ScAsSe2Te (R3m)

This crystal was derived from ScSbSe2Te (R3m; itself made from Sb2Se2Te by substitution) by replacing Sb by As.

PBE+D3(BJ): plane-wave DFT (VASP), gave the structure
SCAN: meta-GGA DFT (VASP), at the PBE+D3(BJ) geometry

Computing times, on virtual CPUs of a shared server
Method | k-points | One run
PBE+D3(BJ) (VASP) | 8×8×8 | 2.9 min on 4 CPUs
SCAN (VASP) | 8×8×8 | 16 min on 8 CPUs
One run is the wall time to compute the 10-atom cell from scratch, at fixed geometry with those k-points, plus any analysis of its bands, orbitals and charges, which differs between methods.

Spin-orbit coupling is left out of the properties listed below, though the crystal holds Te.

Method | Band gap (eV) | Formation energy (eV/atom) | Volume per atom (Å³)
PBE+D3(BJ) | 0.13 | −0.799 | 24.23
SCAN | 0.26 | n/a | n/a

Local-orbital optB88-vdW in the program SIESTA disagrees on the volume per atom, giving 26.32 Å³.

Trigonal, R3m (No. 160, hexagonal axes), with a = 3.859 Å, c = 56.354 Å
Sc 3a (0, 0, 0.1994), 3a (0, 0, 0.8052)
Se 3a (0, 0, 0.0013), 3a (0, 0, 0.1143), 3a (0, 0, 0.5025), 3a (0, 0, 0.6128)
As 3a (0, 0, 0.3047), 3a (0, 0, 0.6983)
Te 3a (0, 0, 0.3945), 3a (0, 0, 0.8962)